Relaxed structures: ZnAl2

Films of ZnAl2 with (001) faces were cut to different thicknesses. Each has the bulk's composition, and bare surfaces. Indices refer to the conventional cell of the ordered crystal (Immm). On the cubic axes of the simpler crystal in which Al and Zn aren't told apart, (001) is of the type {110}. The in-plane lattice was held at the bulk's, and all atoms relaxed.

ZnAl2 (Immm), relaxed in PBEsol (GPAW):
{"group": "Immm", "cell": {"a": 2.776, "b": 3.952, "c": 8.593}, "sites": [["Al", "4i", 0, 0, 0.1644], ["Zn", "2c", 0, 0, 0.5]]}

The (001) surface of ZnAl2 (Immm), 4.2 Å film, relaxed in PBEsol (GPAW):
3
Lattice="2.7763 0 0 0 3.9514 0 0 0 15.7958" pbc="T T F"
Al 1.388 1.976 6.506
Zn 0 0 7.898
Al 1.388 1.976 9.289

The (001) surface of ZnAl2 (Immm), 8.5 Å film, relaxed in PBEsol (GPAW):
6
Lattice="2.7763 0 0 0 3.9514 0 0 0 20.03" pbc="T T F"
Al 1.388 1.976 6.602
Zn 0 0 7.862
Al 1.388 1.976 9.325
Al 0 0 10.705
Zn 1.388 1.976 12.168
Al 0 0 13.428

The (001) surface of ZnAl2 (Immm), 16.9 Å film, relaxed in PBEsol (GPAW):
12
Lattice="2.7763 0 0 0 3.9514 0 0 0 28.4985" pbc="T T F"
Al 1.388 1.976 6.506
Zn 0 0 7.814
Al 1.388 1.976 9.262
Al 0 0 10.687
Zn 1.388 1.976 12.121
Al 0 0 13.513
Al 1.388 1.976 14.985
Zn 0 0 16.378
Al 1.388 1.976 17.812
Al 0 0 19.237
Zn 1.388 1.976 20.685
Al 0 0 21.992
